Relaxed structures: AlBN2

In AlBN2 at 12 GPa, every Al atom was replaced by Sc, In or Sb. Each began in the structure of AlBN2, and the atoms and the lattice relaxed at 12 GPa within its symmetry.

ScBN2 (Cm), at 12 GPa, relaxed in rev-vdW-DF2 (VASP):
{"group": "Cm", "cell": {"a": 12.865, "b": 2.764, "c": 7.473, "beta": 124.63}, "sites": [["B", "2a", 0.1786, 0.5, 0.797], ["B", "2a", 0.2179, 0.5, 0.4355], ["B", "2a", 0.3419, 0, 0.7761], ["N", "2a", 0.0718, 0.5, 0.807], ["N", "2a", 0.0981, 0.5, 0.2552], ["N", "2a", 0.2286, 0, 0.7941], ["N", "2a", 0.2886, 0, 0.5319], ["N", "2a", 0.3361, 0.5, 0.242], ["N", "2a", 0.4148, 0.5, 0.8819], ["Sc", "2a", 0.1377, 0, 0.0831], ["Sc", "2a", 0.4115, 0, 0.1394], ["Sc", "2a", 0.4412, 0.5, 0.59]]}

InBN2 (Cm), at 12 GPa, relaxed in rev-vdW-DF2 (VASP):
{"group": "Cm", "cell": {"a": 13.392, "b": 2.76, "c": 8.397, "beta": 127.85}, "sites": [["B", "2a", 0.184, 0.5, 0.4295], ["B", "2a", 0.2142, 0.5, 0.8347], ["B", "2a", 0.3403, 0, 0.7552], ["In", "2a", 0.1162, 0, 0.0509], ["In", "2a", 0.4222, 0, 0.1909], ["In", "2a", 0.4491, 0.5, 0.5884], ["N", "2a", 0.0863, 0.5, 0.2152], ["N", "2a", 0.1014, 0.5, 0.8119], ["N", "2a", 0.2298, 0, 0.5271], ["N", "2a", 0.2761, 0, 0.8596], ["N", "2a", 0.3358, 0.5, 0.2695], ["N", "2a", 0.4114, 0.5, 0.8004]]}
